Relaxed structures: CdAl2Se4

In CdAl2Se4, a fraction x of the Cd atoms was replaced by Zn. Every composition used one cell of 14 atoms with 2 of these sites, and the atoms and the lattice relaxed.

CdAl2Se4 (C2), relaxed in PBEsol+D3 (SIESTA):
{"group": "C2", "cell": {"a": 8.014, "b": 10.639, "c": 5.667, "beta": 134.98}, "sites": [["Al", "2a", 0, 0.4999, 0], ["Al", "2b", 0, 0.75, 0.5], ["Cd", "2a", 0, 0.0001, 0], ["Se", "4c", 0.2192, 0.3583, 0.466], ["Se", "4c", 0.2465, 0.6417, 0.0273]]}

ZnCdAl4Se8 (C2), relaxed in PBEsol (VASP):
{"group": "C2", "cell": {"a": 7.944, "b": 10.82, "c": 7.956, "beta": 90.02}, "sites": [["Al", "2a", 0, 0.5029, 0], ["Al", "2b", 0, 0.9971, 0.5], ["Al", "4c", 0.249, 0.75, 0.7541], ["Cd", "2b", 0, 0.5016, 0.5], ["Se", "4c", 0.0059, 0.1304, 0.7451], ["Se", "4c", 0.0145, 0.6423, 0.2327], ["Se", "4c", 0.2352, 0.8576, 0.49], ["Se", "4c", 0.2431, 0.3696, 0.9905], ["Zn", "2a", 0, 0.9989, 0]]}

ZnCdAl4Se8 (C2), relaxed in PBEsol+D3 (SIESTA):
{"group": "C2", "cell": {"a": 7.838, "b": 10.748, "c": 7.857, "beta": 90.02}, "sites": [["Al", "2a", 0, 0.4973, 0], ["Al", "2b", 0, 0.0032, 0.5], ["Al", "4c", 0.2493, 0.25, 0.2453], ["Cd", "2b", 0, 0.498, 0.5], ["Se", "4c", 0.0124, 0.8673, 0.2547], ["Se", "4c", 0.0205, 0.3558, 0.7667], ["Se", "4c", 0.2365, 0.1446, 0.5155], ["Se", "4c", 0.2434, 0.6327, 0.0165], ["Zn", "2a", 0, 0.0008, 0]]}

ZnAl2Se4 (C2), relaxed in r2SCAN (VASP):
{"group": "C2", "cell": {"a": 7.88, "b": 10.887, "c": 5.571, "beta": 134.98}, "sites": [["Al", "2a", 0, 0.4997, 0], ["Al", "2b", 0, 0.75, 0.5], ["Se", "4c", 0.2386, 0.3686, 0.4897], ["Se", "4c", 0.2493, 0.1314, 0.9875], ["Zn", "2a", 0, 0.0005, 0]]}

ZnAl2Se4 (C2), relaxed in PBEsol (VASP):
{"group": "C2", "cell": {"a": 7.806, "b": 10.828, "c": 5.521, "beta": 134.98}, "sites": [["Al", "2a", 0, 0.5, 0], ["Al", "2b", 0, 0.75, 0.5], ["Se", "4c", 0.2335, 0.3663, 0.4921], ["Se", "4c", 0.2415, 0.1337, 0.9751], ["Zn", "2a", 0, 0, 0]]}

ZnAl2Se4 (C2), relaxed in PBEsol+D3 (SIESTA):
{"group": "C2", "cell": {"a": 7.714, "b": 10.762, "c": 5.455, "beta": 134.97}, "sites": [["Al", "2a", 0, 0.4999, 0], ["Al", "2b", 0, 0.75, 0.5], ["Se", "4c", 0.2281, 0.3641, 0.9635], ["Se", "4c", 0.2354, 0.1358, 0.5075], ["Zn", "2a", 0, 0.0002, 0]]}
